Relaxed structures: Ta2Nb2MoC5

Biaxial strain was applied to Ta2Nb2MoC5 in the (0001) plane. Positive strain is tensile. Indices refer to the conventional cell of the ordered crystal (R-3m). The atoms and the rest of the lattice relaxed, so that the only stress is the imposed one.

Ta2Nb2MoC5 (R-3m), +1% biaxial strain in the (0001) plane, relaxed in PBE (VASP):
{"group": "R-3m", "cell": {"a": 3.183, "c": 38.321}, "sites": [["C", "3a", 0, 0, 0], ["C", "6c", 0, 0, 0.1988], ["C", "6c", 0, 0, 0.4005], ["Mo", "3b", 0, 0, 0.5], ["Nb", "6c", 0, 0, 0.1009], ["Ta", "6c", 0, 0, 0.2996]]}

Ta2Nb2MoC5 (R-3m), +2% biaxial strain in the (0001) plane, relaxed in PBE (VASP):
{"group": "R-3m", "cell": {"a": 3.215, "c": 38.033}, "sites": [["C", "3a", 0, 0, 0], ["C", "6c", 0, 0, 0.1988], ["C", "6c", 0, 0, 0.4005], ["Mo", "3b", 0, 0, 0.5], ["Nb", "6c", 0, 0, 0.101], ["Ta", "6c", 0, 0, 0.2996]]}

Ta2Nb2MoC5 (R-3m), +3% biaxial strain in the (0001) plane, relaxed in PBE (VASP):
{"group": "R-3m", "cell": {"a": 3.246, "c": 37.738}, "sites": [["C", "3a", 0, 0, 0], ["C", "6c", 0, 0, 0.1987], ["C", "6c", 0, 0, 0.4005], ["Mo", "3b", 0, 0, 0.5], ["Nb", "6c", 0, 0, 0.1012], ["Ta", "6c", 0, 0, 0.2996]]}

Ta2Nb2MoC5 (R-3m), +3% biaxial strain in the (0001) plane, other dimensions held, relaxed in PBE (VASP):
{"group": "R-3m", "cell": {"a": 3.246, "c": 38.618}, "sites": [["C", "3a", 0, 0, 0], ["C", "6c", 0, 0, 0.1988], ["C", "6c", 0, 0, 0.4004], ["Mo", "3b", 0, 0, 0.5], ["Nb", "6c", 0, 0, 0.101], ["Ta", "6c", 0, 0, 0.2996]]}
